Relaxed structures: Ge4TeSe3

A uniaxial stress strained Ge4TeSe3 along [0001]. Positive strain is tensile. The atoms and the rest of the lattice relaxed, so that the only stress is the imposed one.

Ge4TeSe3 (R3m), +1.2% uniaxial strain along [0001], relaxed in PBEsol (VASP):
{"group": "R3m", "cell": {"a": 7.957, "c": 10.199}, "sites": [["Ge", "3a", 0, 0, 0.9922], ["Ge", "9b", 0.0167, 0.5084, 0.9972], ["Se", "9b", 0.0003, 0.5001, 0.5252], ["Te", "3a", 0, 0, 0.5245]]}

Ge4TeSe3 (R3m), +2.4% uniaxial strain along [0001], relaxed in PBEsol (VASP):
{"group": "R3m", "cell": {"a": 7.938, "c": 10.32}, "sites": [["Ge", "3a", 0, 0, 0.9919], ["Ge", "9b", 0.0163, 0.5082, 0.9963], ["Se", "9b", 0.0003, 0.5001, 0.5264], ["Te", "3a", 0, 0, 0.5239]]}

Ge4TeSe3 (R3m), +3.6% uniaxial strain along [0001], relaxed in PBEsol (VASP):
{"group": "R3m", "cell": {"a": 7.921, "c": 10.441}, "sites": [["Ge", "3a", 0, 0, 0.4914], ["Ge", "9b", 0.0158, 0.5079, 0.4954], ["Se", "9b", 0.0004, 0.5002, 0.0277], ["Te", "3a", 0, 0, 0.0233]]}

Ge4TeSe3 (R3m), +3.6% uniaxial strain along [0001], other dimensions held, relaxed in PBEsol (VASP):
{"group": "R3m", "cell": {"a": 7.977, "c": 10.441}, "sites": [["Ge", "3a", 0, 0, 0.4909], ["Ge", "9b", 0.0165, 0.5083, 0.495], ["Se", "9b", 0, 0.5, 0.0281], ["Te", "3a", 0, 0, 0.0238]]}
